Relaxed structures: Ti3Sn

In Ti3Sn, every Sn atom was replaced by Ga or Pb. Each began in the structure of Ti3Sn, and the atoms and the lattice relaxed within its symmetry.

Ti3Sn (P63/mmc), relaxed in GAM (VASP):
{"group": "P6_3/mmc", "cell": {"a": 5.903, "c": 4.747}, "sites": [["Sn", "2c", "1/3", "2/3", 0.25], ["Ti", "6h", 0.1655, 0.3309, 0.75]]}

Ti3Sn (P63/mmc), relaxed in HSE12s (our DFT code):
{"group": "P6_3/mmc", "cell": {"a": 5.852, "c": 4.746}, "sites": [["Sn", "2c", "1/3", "2/3", 0.25], ["Ti", "6h", 0.1654, 0.3308, 0.75]]}

Ti3Ga (P63/mmc), relaxed in LDA (GPAW):
{"group": "P6_3/mmc", "cell": {"a": 5.554, "c": 4.552}, "sites": [["Ga", "2c", "1/3", "2/3", 0.25], ["Ti", "6h", 0.1701, 0.3402, 0.75]]}

Ti3Ga (P63/mmc), relaxed in HSE12s (our DFT code):
{"group": "P6_3/mmc", "cell": {"a": 5.688, "c": 4.603}, "sites": [["Ga", "2c", "1/3", "2/3", 0.25], ["Ti", "6h", 0.1711, 0.3422, 0.75]]}

Ti3Pb (P63/mmc), relaxed in GAM (VASP):
{"group": "P6_3/mmc", "cell": {"a": 6.007, "c": 4.813}, "sites": [["Pb", "2c", "1/3", "2/3", 0.25], ["Ti", "6h", 0.162, 0.3239, 0.75]]}

Ti3Pb (P63/mmc), relaxed in r2SCAN+rVV10 (our DFT code):
{"group": "P6_3/mmc", "cell": {"a": 5.931, "c": 4.782}, "sites": [["Pb", "2c", "1/3", "2/3", 0.25], ["Ti", "6h", 0.1621, 0.3241, 0.75]]}

Ti3Pb (P63/mmc), relaxed in HSE06 (our DFT code):
{"group": "P6_3/mmc", "cell": {"a": 5.922, "c": 4.789}, "sites": [["Pb", "2c", "1/3", "2/3", 0.25], ["Ti", "6h", 0.1627, 0.3255, 0.75]]}

Ti3Pb (P63/mmc), relaxed in HSE12s (our DFT code):
{"group": "P6_3/mmc", "cell": {"a": 5.912, "c": 4.798}, "sites": [["Pb", "2c", "1/3", "2/3", 0.25], ["Ti", "6h", 0.1628, 0.3255, 0.75]]}

Ti3Pb (P63/mmc), relaxed in optB88-vdW (SIESTA):
{"group": "P6_3/mmc", "cell": {"a": 5.994, "c": 4.792}, "sites": [["Pb", "2c", "1/3", "2/3", 0.25], ["Ti", "6h", 0.159, 0.3181, 0.75]]}

Ti3Ga (P63/mmc), held on the lattice of Ti3Sn, relaxed in PBEsol (our DFT code):
{"group": "P6_3/mmc", "cell": {"a": 5.839, "c": 4.702}, "sites": [["Ga", "2c", "1/3", "2/3", 0.25], ["Ti", "6h", 0.1701, 0.3401, 0.75]]}

Ti3Ga (P63/mmc), held on the lattice of Ti3Sn, relaxed in LDA (GPAW):
{"group": "P6_3/mmc", "cell": {"a": 5.771, "c": 4.652}, "sites": [["Ga", "2c", "1/3", "2/3", 0.25], ["Ti", "6h", 0.1701, 0.3401, 0.75]]}

Ti3Ga (P63/mmc), held on the lattice of Ti3Sn, relaxed in HSE06 (our DFT code):
{"group": "P6_3/mmc", "cell": {"a": 5.862, "c": 4.739}, "sites": [["Ga", "2c", "1/3", "2/3", 0.25], ["Ti", "6h", 0.1715, 0.3431, 0.75]]}

Ti3Ga (P63/mmc), held on the lattice of Ti3Sn, relaxed in HSE12s (our DFT code):
{"group": "P6_3/mmc", "cell": {"a": 5.853, "c": 4.746}, "sites": [["Ga", "2c", "1/3", "2/3", 0.25], ["Ti", "6h", 0.1713, 0.3426, 0.75]]}
